Relaxed structures: Sn2GeSi5

In Sn2GeSi5, every Ge atom was replaced by C or Pb. Each began in the structure of Sn2GeSi5, and the atoms and the lattice relaxed within its symmetry.

Sn2PbSi5 (Cmm2), held on the lattice of Sn2GeSi5, relaxed in PBE (VASP):
{"group": "Cmm2", "cell": {"a": 8.147, "b": 8.178, "c": 5.828}, "sites": [["Pb", "2a", 0, 0, 0.9716], ["Si", "2b", 0, 0.5, 0.9752], ["Si", "4c", 0.25, 0.25, 0.5252], ["Si", "4e", 0, 0.2666, 0.736], ["Sn", "4d", 0.2369, 0.5, 0.2654]]}
